Relaxed structures: AgCuAl3

Films of AgCuAl3 with (11-20) faces were cut to different thicknesses. Each has the bulk's composition, and bare surfaces. Indices refer to the conventional cell of the ordered crystal (P3m1). The in-plane lattice was held at the bulk's, and all atoms relaxed.

The (11-20) surface of AgCuAl3 (P3m1), 4.2 Å film, relaxed in r2SCAN (VASP):
10
Lattice="5.1976 0 0 0 7.3134 0 0 0 15.1078" pbc="T T F"
Ag 0.791 1.214 6.303
Al 5.151 3.73 6.422
Al 1.822 6.088 6.623
Cu 4.43 6.125 6.569
Al 3.397 1.127 6.682
Al 3.397 4.784 8.426
Al 1.822 2.431 8.485
Cu 4.43 2.469 8.539
Al 5.151 0.073 8.685
Ag 0.791 4.87 8.805

The (11-20) surface of AgCuAl3 (P3m1), 4.2 Å film, relaxed in PBEsol (VASP):
10
Lattice="5.1941 0 0 0 7.304 0 0 0 15.1078" pbc="T T F"
Ag 0.785 1.203 6.326
Al 5.139 3.72 6.407
Al 1.83 6.077 6.613
Cu 4.438 6.125 6.573
Al 3.391 1.135 6.669
Al 3.391 4.787 8.439
Al 1.83 2.425 8.495
Cu 4.438 2.473 8.535
Al 5.139 0.068 8.701
Ag 0.785 4.855 8.782

The (11-20) surface of AgCuAl3 (P3m1), 6.3 Å film, relaxed in r2SCAN (VASP):
15
Lattice="5.1976 0 0 0 7.3134 0 0 0 17.2156" pbc="T T F"
Al 4.864 3.687 6.291
Ag 0.837 1.227 6.42
Al 1.92 6.082 6.474
Cu 4.47 6.097 6.542
Al 3.436 1.183 6.557
Al 5.022 0.025 8.608
Al 1.956 2.406 8.608
Cu 4.473 2.509 8.608
Ag 0.849 4.811 8.608
Al 3.423 4.889 8.608
Al 3.436 1.183 10.659
Al 1.92 6.082 10.742
Cu 4.47 6.097 10.674
Ag 0.837 1.227 10.796
Al 4.864 3.687 10.925

The (11-20) surface of AgCuAl3 (P3m1), 8.4 Å film, relaxed in r2SCAN (VASP):
20
Lattice="5.1976 0 0 0 7.3134 0 0 0 19.3235" pbc="T T F"
Ag 0.838 1.224 6.344
Al 4.963 3.685 6.316
Al 1.884 6.071 6.446
Al 3.439 1.174 6.491
Cu 4.44 6.08 6.515
Al 4.951 0.031 8.542
Al 1.943 2.41 8.496
Cu 4.439 2.49 8.627
Al 3.423 4.887 8.57
Ag 0.866 4.858 8.665
Ag 0.866 1.201 10.659
Cu 4.439 6.147 10.696
Al 3.423 1.23 10.753
Al 4.951 3.688 10.781
Al 1.943 6.066 10.827
Cu 4.44 2.424 12.809
Al 3.439 4.831 12.832
Al 1.884 2.414 12.878
Al 4.963 0.029 13.008
Ag 0.838 4.881 12.979
